Crystal record: Na3Tl2CoO4 (Pmn21)

The starting structure is that of Na5MnO4 (Pmn21), with Mn replaced by Co, and the Na on one of its sites replaced by Tl.

VASP relaxed the atoms and the lattice in PBE+U, with PBE PAW potentials (O, Na_pv, Co, Tl_d), a 520 eV cutoff, Gaussian smearing of 0.05 eV, U = 3.32 eV on Co d and 3×3×4 k-points along the computed cell's own vectors. r2SCAN was run once at that geometry, with no U, from the same starting spins. The spins are collinear and spin–orbit coupling is left out, so no moment has an orbital part. An atom's moment is the part within a sphere round it, so the atoms' moments needn't add up to the cell's. In a test, such moments on V to Ni lay typically 0.2 to 0.4 μB from measured ordered moments. In a test, a search of spin orders like the one below ended with antiparallel spins for three in four known antiferromagnets, and with parallel ones for seven in eight ferromagnets.

Computing times, on virtual CPUs of a shared server
Method | k-points | Work | Runs | Total CPU time
PBE+U (VASP) | 3×3×4 | 1 cell of 20 atoms, relaxed | 15 | 4.3 h
r2SCAN (VASP) | 3×3×4 | 1 cell of 20 atoms, fixed geometry | 1 | 44 min
A total includes any relaxation, mostly from another method's geometry, and further runs for band edges, spin states, other properties or references, whose cells and meshes can differ.

The atoms moved far, or the cell changed much in shape, as it relaxed. So its bonds may not be those of the starting structure. The PBE+U formation energy is against the pure elements, each relaxed by the same method but with no U on Co. It includes the fitted corrections of Wang et al. (2021) that the Materials Project uses: −0.687 eV for each O and −1.638 eV for each Co. In a test on known compounds, such values lay typically 0.05 eV per atom from measured enthalpies, and over 0.18 in one case of ten. It doesn't show whether the crystal is stable against other compounds.

The crystal is orthorhombic (Pmn21). Its 20-atom cell in JSON:
{"lattice_angstrom": [[7.5369, 0.0, 0.0], [0.0, 8.6722, 0.0], [0.0, 0.0, 5.9664]], "species": ["O", "O", "O", "O", "O", "O", "O", "O", "Na", "Na", "Na", "Na", "Na", "Na", "Co", "Co", "Tl", "Tl", "Tl", "Tl"], "fractional": [[0.5, 0.9116, 0.6084], [0.0, 0.0884, 0.1084], [0.5, 0.1532, 0.1938], [0.0, 0.8468, 0.6938], [0.7259, 0.1896, 0.5927], [0.7741, 0.8104, 0.0927], [0.2259, 0.8104, 0.0927], [0.2741, 0.1896, 0.5927], [0.5, 0.7782, 0.2562], [0.0, 0.2218, 0.7562], [0.1877, 0.9579, 0.4216], [0.8123, 0.9579, 0.4216], [0.6877, 0.0421, 0.9216], [0.3123, 0.0421, 0.9216], [0.5, 0.1247, 0.5146], [0.0, 0.8753, 0.0146], [0.7365, 0.6713, 0.7455], [0.2365, 0.3287, 0.2455], [0.2635, 0.6713, 0.7455], [0.7635, 0.3287, 0.2455]]}

Spin moments in μB, in the same order of atoms:
PBE+U: 0.17 0.17 0.19 0.19 0.21 0.21 0.21 0.21 0.01 0.01 0.00 0.00 0.00 0.00 2.92 2.92 0.01 0.01 0.01 0.01
r2SCAN: 0.19 0.19 0.21 0.21 0.24 0.24 0.24 0.24 0.01 0.01 0.00 0.00 0.00 0.00 2.87 2.87 0.01 0.01 0.01 0.01

Property | Method and value
Net spin moment of the 20-atom cell | PBE+U gives 8.00 μB, r2SCAN gives 8.00 μB
Formation energy | PBE+U gives −1.286 eV/atom
Volume | PBE+U gives 19.50 Å³ per atom

In PBE+U the state given has parallel spins, and a gap at the computed k-points. Its spins started with sizes of 4 μB on Co. The crystal was first relaxed from a start with parallel spins, and one other pattern of signs was then tried at that geometry. The first state is the one given. The other had antiparallel spins that cancel, and lay 2 meV per atom of Co above it. So small a difference leaves the true order open. The same was done from low starting moments on Co, which ended 28 meV per atom higher, with up to 1.8 μB on Co. The relaxation kept the symmetry of the atoms and their starting spins. Any distortions of under 0.02 Å were then averaged out.